Monoclinic Sn2SiSe4 from first principles

The starting structure is a calculated one from the Alexandria database (agm006030868).

How was it computed?
We optimised the atoms and lattice with plane-wave HSE06 in VASP, keeping the symmetry. For comparison we relaxed it with r2SCAN (VASP) and the machine-learned potential PET-OMAD-S.

Computing times, on virtual CPUs of a shared Intel Xeon server
Method | k-points | One run
HSE06 (VASP) | 3×3×3 | not given
r2SCAN (VASP) | 5×5×5 | not given
mBJ (VASP) | 5×5×5 | not given
TASK (GPAW) | 5×5×5 | 4.6 min on 2 CPUs
PBE0 (PySCF) | 3×3×3 | not given
PET-OMAD-S | n/a | under 1 s on 1 CPU
One run is the wall time to compute the 7-atom cell from scratch, at fixed geometry with those k-points, plus any analysis of its bands, orbitals and charges, which differs between methods. Semilocal runs correct the energies, forces and stresses of HSE06 (VASP) for a coarse k-mesh, and a single run's time leaves them out.

A machine-learned potential finds that this structure, once disturbed, distorts and gains at least 12 meV per atom. The HSE06 k-mesh is coarse, which can put its gap about 0.05 eV off.

Where are the atoms?
data_Sn2SiSe4
_symmetry_space_group_name_H-M 'Cm'
_symmetry_Int_Tables_number 8
_cell_length_a 10.124
_cell_length_b 7.795
_cell_length_c 6.441
_cell_angle_alpha 90
_cell_angle_beta 119.81
_cell_angle_gamma 90
loop_
_atom_site_label
_atom_site_fract_x
_atom_site_fract_y
_atom_site_fract_z
Si1 0.6401 0 0.5432
Se1 0.6466 0 0.9061
Se2 0.4076 0 0.1903
Se3 0.2455 0.2472 0.5397
Sn1 0.4969 0.2687 0.9932

Si has 4 Se at 2.25 to 2.32 Å; Sn has 4 Se at 2.77 to 3.15 Å.

What does the calculation predict?
Property | HSE06 | r2SCAN | PET-OMAD-S
Band gap (eV) | 1.00 | 0.67 | n/a
Formation energy (eV/atom) | −0.416 | −0.417 | −0.374
Volume per atom (Å³) | 31.50 | 30.99 | 28.35
Harmonic-mean electron mass (m_e) | 0.500 | 0.490 | n/a
Harmonic-mean hole mass (m_e) | 0.24 | 0.23 | n/a

In HSE06 the gap is indirect; the valence edge is mainly Se p and Sn s. PBE0 typically makes a semiconductor's gap 0.5 eV too wide. The hybrid PBE0 in the program PySCF disagrees on the band gap, giving 1.63 eV. PBEsol in the program GPAW disagrees on the band gap, giving 0.14 eV.

What is known of its stability?
At 0 K, PET-OMAD-S finds a vibration that is very soft or unstable.